Relaxed structures: MgY2GeO6

Films of MgY2GeO6 with (11-20) faces were cut to different thicknesses. Each has the bulk's composition, and bare surfaces. Indices refer to the conventional cell of the ordered crystal (R-3). The in-plane lattice was held at the bulk's, and all atoms relaxed.

MgY2GeO6 (R-3), relaxed in HSE06:
{"group": "R-3", "cell": {"a": 5.419, "c": 12.901}, "sites": [["Ge", "3b", 0, 0, 0.5], ["Mg", "3a", 0, 0, 0], ["O", "18f", 0.023, 0.4197, 0.2507], ["Y", "6c", 0, 0, 0.261]]}

MgY2GeO6 (R-3), relaxed in r2SCAN+rVV10:
{"group": "R-3", "cell": {"a": 5.407, "c": 12.826}, "sites": [["Ge", "3b", 0, 0, 0.5], ["Mg", "3a", 0, 0, 0], ["O", "18f", 0.0196, 0.4207, 0.25], ["Y", "6c", 0, 0, 0.2568]]}

The (11-20) surface of MgY2GeO6 (R-3), 5.4 Å film, relaxed in HSE06:
20
Lattice="5.3184 0.0099 0 -0.2174 7.5898 0 0 0 18.1019" pbc="T T F"
O 3.882 7.411 6.564
O 0.466 3.874 6.969
O 2.667 1.895 7.242
Y 4.944 1.905 7.407
Ge 2.767 0.096 7.724
Y 4.927 5.725 7.697
Mg 2.208 3.722 7.913
O 2.629 5.719 8.128
O 1.023 0.087 8.155
O 4.055 3.37 8.93
O 3.814 0.439 9.171
O 1.528 3.713 9.946
O 5.023 5.68 9.974
Mg 0.342 0.078 10.189
Ge 5.101 3.714 10.378
Y 2.724 5.675 10.405
Y 2.925 1.904 10.695
O 5.202 1.915 10.859
O 1.867 7.516 11.133
O 3.769 3.988 11.538

The (11-20) surface of MgY2GeO6 (R-3), 5.4 Å film, relaxed in PBEsol:
20
Lattice="5.3105 0 0 -0.2311 7.588 0 0 0 18.1019" pbc="T T F"
O 3.891 7.397 6.563
O 0.454 3.868 6.964
O 2.664 1.884 7.229
Y 4.944 1.887 7.423
Ge 2.767 0.08 7.718
Y 4.916 5.705 7.707
Mg 2.202 3.712 7.902
O 2.614 5.707 8.122
O 1.01 0.082 8.17
O 4.034 3.362 8.919
O 3.817 0.432 9.183
O 1.53 3.712 9.932
O 5.005 5.675 9.98
Mg 0.338 0.082 10.2
Ge 5.084 3.714 10.384
Y 2.703 5.677 10.395
Y 2.906 1.907 10.679
O 5.186 1.91 10.873
O 1.855 7.514 11.138
O 3.728 3.985 11.539

The (11-20) surface of MgY2GeO6 (R-3), 5.4 Å film, relaxed in r2SCAN:
20
Lattice="5.3143 0.0048 0 -0.2245 7.5888 0 0 0 18.1019" pbc="T T F"
O 3.901 7.409 6.576
O 0.486 3.866 6.935
O 2.657 1.877 7.254
Y 4.975 1.892 7.412
Ge 2.773 0.08 7.73
Y 4.941 5.7 7.701
Mg 2.222 3.717 7.895
O 2.608 5.716 8.106
O 1.025 0.083 8.196
O 4.059 3.393 8.9
O 3.8 0.408 9.202
O 1.52 3.713 9.906
O 5.026 5.674 9.996
Mg 0.323 0.079 10.207
Ge 5.086 3.721 10.372
Y 2.693 5.69 10.401
Y 2.884 1.909 10.69
O 5.202 1.925 10.848
O 1.835 7.519 11.167
O 3.733 3.981 11.526

The (11-20) surface of MgY2GeO6 (R-3), 5.4 Å film, relaxed in r2SCAN+rVV10:
20
Lattice="5.294 0.0007 0 -0.2295 7.5637 0 0 0 18.1019" pbc="T T F"
O 3.898 7.383 6.587
O 0.488 3.852 6.921
O 2.639 1.861 7.256
Y 4.974 1.877 7.419
Ge 2.766 0.072 7.735
Y 4.93 5.671 7.707
Mg 2.22 3.703 7.883
O 2.588 5.696 8.097
O 1.022 0.081 8.222
O 4.045 3.388 8.887
O 3.781 0.395 9.215
O 1.51 3.701 9.88
O 5.009 5.65 10.005
Mg 0.312 0.079 10.219
Ge 5.06 3.711 10.367
Y 2.667 5.676 10.395
Y 2.852 1.906 10.682
O 5.187 1.922 10.846
O 1.814 7.494 11.181
O 3.699 3.964 11.515

The (11-20) surface of MgY2GeO6 (R-3), 8.1 Å film, relaxed in HSE06:
30
Lattice="5.3184 0.0099 0 -0.2174 7.5898 0 0 0 20.8143" pbc="T T F"
O 0.522 3.81 6.747
O 4.033 7.341 6.752
O 2.817 1.81 7.219
Y 5.088 1.936 7.452
Mg 2.308 3.672 7.676
Y -0.088 5.687 7.653
Ge 2.812 0.053 7.788
O 2.35 5.719 7.977
O 1.065 0.217 8.33
O 4.125 3.363 8.923
O 3.598 0.218 9.421
O 1.469 3.474 9.469
O -0.061 5.626 9.867
Y 2.334 5.578 10.284
Mg 0 0 10.407
Ge -0.109 3.795 10.407
Y 2.767 2.022 10.53
O 5.162 1.973 10.947
O 3.632 4.126 11.345
O 1.503 7.382 11.393
O 0.976 4.236 11.891
O 4.036 7.383 12.484
O 2.751 1.881 12.837
Ge 2.289 7.547 13.027
Mg 2.793 3.927 13.138
Y 5.189 1.913 13.161
Y 0.013 5.664 13.363
O 2.284 5.789 13.595
O 1.068 0.259 14.062
O 4.579 3.789 14.067

The (11-20) surface of MgY2GeO6 (R-3), 8.1 Å film, relaxed in PBEsol:
30
Lattice="5.3105 0 0 -0.2311 7.588 0 0 0 20.8143" pbc="T T F"
O 0.506 3.803 6.75
O 4.037 7.327 6.755
O 2.809 1.802 7.201
Y 5.082 1.92 7.475
Mg 2.306 3.667 7.662
Y -0.1 5.675 7.668
Ge 2.806 0.044 7.782
O 2.321 5.708 7.975
O 1.052 0.218 8.366
O 4.097 3.358 8.912
O 3.59 0.209 9.43
O 1.468 3.473 9.463
O -0.07 5.628 9.875
Y 2.333 5.581 10.285
Mg 0 0 10.407
Ge -0.116 3.794 10.407
Y 2.746 2.007 10.529
O 5.15 1.96 10.939
O 3.612 4.115 11.351
O 1.489 7.379 11.385
O 0.983 4.23 11.902
O 4.028 7.37 12.448
O 2.759 1.88 12.84
Ge 2.274 7.544 13.033
Y 5.179 1.913 13.146
Mg 2.773 3.921 13.152
Y -0.002 5.668 13.34
O 2.27 5.786 13.614
O 1.042 0.261 14.059
O 4.574 3.785 14.064

The (11-20) surface of MgY2GeO6 (R-3), 8.1 Å film, relaxed in r2SCAN:
30
Lattice="5.3143 0.0048 0 -0.2245 7.5888 0 0 0 20.8143" pbc="T T F"
O 0.526 3.806 6.735
O 4.036 7.344 6.757
O 2.79 1.802 7.237
Y 5.1 1.925 7.472
Mg 2.313 3.678 7.665
Y -0.124 5.658 7.676
Ge 2.804 0.042 7.787
O 2.352 5.714 7.971
O 1.06 0.206 8.385
O 4.114 3.411 8.895
O 3.599 0.201 9.421
O 1.462 3.487 9.457
O -0.065 5.627 9.908
Y 2.354 5.59 10.294
Mg 0 0 10.407
Ge -0.112 3.794 10.407
Y 2.736 2.004 10.52
O 5.154 1.966 10.906
O 3.628 4.106 11.358
O 1.491 7.393 11.394
O 0.976 4.183 11.92
O 4.029 7.388 12.43
O 2.737 1.88 12.843
Ge 2.286 7.552 13.028
Y 5.214 1.936 13.138
Mg 2.777 3.915 13.149
Y -0.01 5.669 13.343
O 2.3 5.792 13.577
O 1.053 0.25 14.058
O 4.564 3.787 14.079

The (11-20) surface of MgY2GeO6 (R-3), 8.1 Å film, relaxed in r2SCAN+rVV10:
30
Lattice="5.294 0.0007 0 -0.2295 7.5637 0 0 0 20.8143" pbc="T T F"
O 0.518 3.797 6.737
O 4.023 7.327 6.765
O 2.762 1.795 7.248
Y 5.087 1.914 7.491
Mg 2.304 3.672 7.66
Y -0.142 5.633 7.692
Ge 2.789 0.039 7.792
O 2.343 5.696 7.971
O 1.054 0.203 8.417
O 4.09 3.419 8.889
O 3.586 0.195 9.422
O 1.452 3.483 9.45
O -0.072 5.61 9.928
Y 2.355 5.575 10.297
Mg 0 0 10.407
Ge -0.115 3.782 10.407
Y 2.71 1.99 10.517
O 5.137 1.954 10.887
O 3.612 4.081 11.364
O 1.479 7.369 11.392
O 0.974 4.146 11.925
O 4.011 7.361 12.397
O 2.721 1.868 12.843
Ge 2.275 7.525 13.023
Y 5.206 1.932 13.122
Mg 2.761 3.892 13.155
Y -0.022 5.651 13.323
O 2.302 5.77 13.567
O 1.041 0.238 14.049
O 4.547 3.767 14.078

The (11-20) surface of MgY2GeO6 (R-3), 10.8 Å film, relaxed in HSE06:
40
Lattice="5.3184 0.0099 0 -0.2174 7.5898 0 0 0 23.5268" pbc="T T F"
O 0.409 3.857 6.773
O 3.978 7.42 6.762
O 2.679 1.853 7.235
Y 4.996 1.955 7.471
Mg 2.213 3.743 7.652
Y -0.156 5.745 7.677
Ge 2.732 0.091 7.796
O 2.29 5.789 7.95
O 0.985 0.248 8.401
O 4.065 3.302 8.981
O 3.516 0.286 9.414
O 1.449 3.704 9.477
O 4.938 5.635 9.871
Y 2.508 5.632 10.341
Mg 0 0.002 10.359
Ge 5.183 3.817 10.428
Y 2.605 2.076 10.457
O 0.09 1.967 10.862
O 3.619 4.011 11.436
O 1.423 7.115 11.569
O 0.91 4.275 11.958
O 4.033 7.388 12.09
O 2.46 1.833 12.665
Y 5.264 1.733 13.07
Ge 2.469 7.582 13.099
Mg 2.55 3.798 13.168
Y 5.143 5.767 13.186
O 2.714 5.764 13.655
O 1.102 0.096 14.049
O 4.353 3.523 14.113
O 3.804 0.508 14.546
O 1.565 3.552 15.126
O 0.044 5.601 15.577
Ge 5.137 3.718 15.731
Y 2.489 5.644 15.85
Mg 0.337 0.057 15.875
Y 2.873 1.855 16.055
O 5.19 1.957 16.292
O 3.673 3.979 16.765
O 1.924 7.533 16.754

The (11-20) surface of MgY2GeO6 (R-3), 10.8 Å film, relaxed in PBEsol:
40
Lattice="5.3105 0 0 -0.2311 7.588 0 0 0 23.5268" pbc="T T F"
O 0.474 3.809 6.759
O 4.025 7.357 6.761
O 2.757 1.814 7.226
Y 5.053 1.923 7.482
Mg 2.275 3.699 7.662
Y -0.112 5.689 7.676
Ge 2.776 0.047 7.781
O 2.284 5.738 7.955
O 1.022 0.239 8.412
O 4.072 3.346 8.926
O 3.546 0.202 9.426
O 1.469 3.58 9.484
O 5.114 5.618 9.865
Y 2.432 5.629 10.332
Y 2.733 2.04 10.44
Ge 5.187 3.807 10.425
Mg -0.211 7.574 10.369
O 5.202 1.956 10.881
O 3.605 4.088 11.416
O 1.397 7.151 11.562
O 0.912 4.231 11.965
O 4.014 7.294 12.111
O 2.648 1.838 12.646
Y 5.117 1.754 13.087
Ge 2.432 7.575 13.102
Mg 2.52 3.808 13.158
Y -0.123 5.753 13.195
O 2.505 5.764 13.662
O 1.071 0.214 14.043
O 4.304 3.592 14.1
O 3.778 0.448 14.601
O 1.518 3.555 15.115
O 0.024 5.644 15.572
Ge 5.074 3.747 15.745
Mg 0.264 0.095 15.865
Y 2.421 5.693 15.851
Y 2.797 1.871 16.045
O 5.093 1.98 16.3
O 3.594 4.025 16.766
O 1.835 7.573 16.767

The (11-20) surface of MgY2GeO6 (R-3), 10.8 Å film, relaxed in r2SCAN:
40
Lattice="5.3143 0.0048 0 -0.2245 7.5888 0 0 0 23.5268" pbc="T T F"
O 0.433 3.851 6.762
O 4.004 7.424 6.757
O 2.659 1.835 7.235
Y 5.038 1.939 7.487
Mg 2.242 3.737 7.646
Y -0.165 5.723 7.684
Ge 2.75 0.08 7.789
O 2.324 5.774 7.94
O 1.008 0.223 8.445
O 4.055 3.318 8.956
O 3.544 0.278 9.407
O 1.44 3.694 9.462
O 4.945 5.628 9.893
Y 2.501 5.631 10.339
Mg 0.01 -0.001 10.362
Ge 5.173 3.809 10.425
Y 2.594 2.051 10.451
O 0.083 1.964 10.85
O 3.608 3.997 11.435
O 1.417 7.13 11.564
O 0.903 4.255 11.963
O 4.027 7.393 12.092
O 2.462 1.832 12.677
Y -0.049 1.746 13.076
Ge 2.461 7.582 13.102
Mg 2.535 3.797 13.165
Y 5.133 5.759 13.187
O 2.69 5.762 13.634
O 1.104 0.103 14.064
O 4.316 3.524 14.12
O 3.805 0.484 14.571
O 1.537 3.574 15.082
O -0.004 5.611 15.586
Ge 5.109 3.722 15.738
Y 2.485 5.663 15.842
Mg 0.303 0.06 15.881
Y 2.822 1.863 16.04
O 5.201 1.966 16.291
O 3.631 3.966 16.77
O 1.888 7.535 16.765

The (11-20) surface of MgY2GeO6 (R-3), 10.8 Å film, relaxed in r2SCAN+rVV10:
40
Lattice="5.294 0.0007 0 -0.2295 7.5637 0 0 0 23.5268" pbc="T T F"
O 0.435 3.841 6.767
O 4.001 7.411 6.764
O 2.622 1.821 7.248
Y 5.046 1.923 7.51
Mg 2.245 3.725 7.647
Y 5.11 5.694 7.701
Ge 2.748 0.074 7.795
O 2.347 5.747 7.945
O 1.014 0.199 8.475
O 4.035 3.314 8.951
O 3.545 0.275 9.409
O 1.431 3.679 9.459
O 4.927 5.605 9.913
Y 2.487 5.611 10.342
Ge 5.15 3.79 10.427
Mg -0.214 7.561 10.368
Y 2.58 2.033 10.451
O 0.08 1.956 10.845
O 3.587 3.974 11.435
O 1.408 7.115 11.562
O 0.895 4.231 11.965
O 4.01 7.373 12.092
O 2.452 1.826 12.682
Y -0.048 1.749 13.075
Ge 2.447 7.556 13.1
Mg 2.517 3.785 13.159
Y 5.109 5.736 13.184
O 2.67 5.741 13.614
O 1.101 0.103 14.068
O 4.281 3.508 14.117
O 3.791 0.469 14.576
O 1.519 3.583 15.052
O -0.044 5.599 15.582
Ge 5.078 3.709 15.732
Y 2.487 5.652 15.826
Mg 0.287 0.057 15.879
Y 2.78 1.86 16.017
O 5.204 1.962 16.278
O 3.595 3.935 16.763
O 1.868 7.505 16.759
